Relaxed structures: NbRu3Al2

One point defect at a time was put into NbRu3Al2: Ru-on-Nb antisite; Nb-on-Ru antisite (14-fold site); B interstitial. The perfect cell has 24 atoms. Its lattice was held, and the atoms relaxed.

A neutral Ru-on-Nb antisite in NbRu3Al2 (Cmmm), 24-atom cell, relaxed in PBEsol (VASP):
{"group": "C2/m", "cell": {"a": 7.492, "b": 12.736, "c": 7.492, "beta": 110.19}, "sites": [["Al", "4g", 0, 0.3345, 0], ["Al", "4h", 0, 0.1673, 0.5], ["Al", "8j", 0.2486, 0.1648, 0.2498], ["Nb", "2d", 0, 0.5, 0.5], ["Nb", "4i", 0.244, 0, 0.7553], ["Ru", "2a", 0, 0, 0], ["Ru", "4i", 0.1236, 0.5, 0.8726], ["Ru", "4i", 0.1266, 0, 0.377], ["Ru", "8j", 0.1238, 0.1695, 0.8776], ["Ru", "8j", 0.1258, 0.3311, 0.3726]]}

A neutral Nb-on-Ru antisite (14-fold site) in NbRu3Al2 (Cmmm), 24-atom cell, relaxed in PBEsol (VASP):
24
Lattice="-2.1434 -6.3678 -3.072 -2.1434 6.3678 -3.072 4.2867 0 -6.144" pbc="T T T"
Al 2.049 -2.09 -9.286
Nb 2.134 -6.35 -9.209
Nb -0.009 0.021 -9.216
Al 2.147 2.007 -9.056
Ru 2.221 -4.126 -7.682
Ru 0 -2.123 -7.68
Ru -2.164 -0.037 -7.707
Ru 2.164 -0.037 -7.653
Ru 0 2.127 -7.68
Ru 2.147 4.248 -7.738
Al -2.147 2.007 -6.304
Al -0.004 -4.217 -6.16
Al 0.096 4.261 -6.219
Al -2.049 -2.09 -6.074
Al 2.048 -2.107 -6.069
Nb 0.009 0.021 -6.143
Al 2.147 2.151 -6.128
Ru -2.143 -4.229 -4.608
Ru -0.004 -2.12 -4.55
Ru -2.143 0.033 -4.608
Ru 2.143 0.022 -4.608
Ru -0.078 2.242 -4.606
Nb -2.143 3.999 -4.608
Nb 0.009 0.018 -3.079

A neutral B interstitial in NbRu3Al2 (Cmmm), 24-atom cell, relaxed in PBEsol (VASP):
25
Lattice="-2.1434 -6.3678 -3.072 -2.1434 6.3678 -3.072 4.2867 0 -6.144" pbc="T T T"
Nb 0.058 -0.079 -9.201
Al 2.211 2.077 -8.772
Ru 2.284 -4.302 -7.676
Ru 0.065 -2.194 -7.68
Ru -2.096 -0.109 -7.711
Ru 0.065 2.064 -7.68
Ru 2.226 -0.109 -7.649
Ru 2.217 4.23 -7.645
Al -2.082 2.077 -6.588
Al 0.06 -4.288 -6.202
Nb 0.072 -0.079 -6.159
Al 0.069 4.165 -6.167
Al -2.075 -2.195 -6.141
Al 2.204 -2.202 -6.121
Nb -4.228 -0.082 -6.144
Al 2.213 2.08 -6.086
Ru -2.079 -4.3 -4.608
Ru 0.056 -2.138 -4.643
Ru -2.078 -0.013 -4.608
Ru 2.208 -0.037 -4.608
B -2.078 2.048 -4.608
Ru -0.011 2.065 -4.612
Ru -2.078 4.122 -4.608
Al -2.082 -2.195 -3.074
Nb 0.071 -0.082 -3.073
